Trigonal CsErO2 from first principles

This crystal was built from CsErS2 (R-3m) by replacing S by O.

VASP relaxed the cell in PBEsol, with PBE PAW potentials (O, Cs_sv, Er), a 520 eV cutoff, Gaussian smearing of 0.1 eV. That geometry also served for r2SCAN-L (VASP) and OFR2 (VASP). A copy was also relaxed with the machine-learned potential MACE-MPA-0.

Computing times, on virtual CPUs of a shared Intel Xeon server
Method | k-points | One run
PBEsol (VASP) | 9×9×9 | 2.4 min on 8 CPUs
r2SCAN+SOC (VASP) | 9×9×9 | 30 min on 6 CPUs
r2SCAN-L (VASP) | 9×9×9 | 38 min on 1 CPU
OFR2 (VASP) | 9×9×9 | 14 min on 1 CPU
MACE-MPA-0 | n/a | under 1 s on 1 CPU
One run is the wall time to compute the 4-atom cell from scratch, at fixed geometry with those k-points, plus any analysis of its bands, orbitals and charges, which differs between methods.

PBEsol: Without U the 4f levels lie too near the Fermi level. r2SCAN-L: Without U the 4f levels lie too near the Fermi level. OFR2: Without U the 4f levels lie too near the Fermi level. r2SCAN-L is an orbital-free form of r2SCAN, which takes the density's Laplacian in place of the kinetic energy density. r2SCAN-L typically makes a semiconductor's gap 0.8 eV too narrow. OFR2 is an orbital-free form of r2SCAN, made for metals, which takes the density's Laplacian in place of the kinetic energy density. OFR2 typically makes a semiconductor's gap 1.0 eV too narrow. The spins were started parallel, and another order may lie lower.

Band gap (eV): PBEsol gives 0.00, r2SCAN-L gives 2.04, OFR2 gives 1.52
Formation energy (eV/atom): PBEsol gives −2.569, MACE-MPA-0 gives −2.775
Spin moment per atom (μB): PBEsol gives 0.75, r2SCAN-L gives 0.75, OFR2 gives 0.75
Volume per atom (Å³): PBEsol gives 17.74, MACE-MPA-0 gives 18.49
Bulk modulus (GPa): MACE-MPA-0 gives 80

It has no band gap in PBEsol.

At 0 K, MACE-MPA-0 finds no imaginary vibration in a supercell of 16 atoms.

The crystal is trigonal (R-3m). Its primitive cell in fractional coordinates:
a, b, c = 3.487, 3.487, 7.034 Å; α, β, γ = 104.35°, 90°, 60°
O 0.2214 0.5572 0.3357
O 0.7786 0.4428 0.6643
Cs 0 0 0
Er 0.5 0 0.5

Cs has 6 O at 3.03 Å; Er has 6 O at 2.30 Å.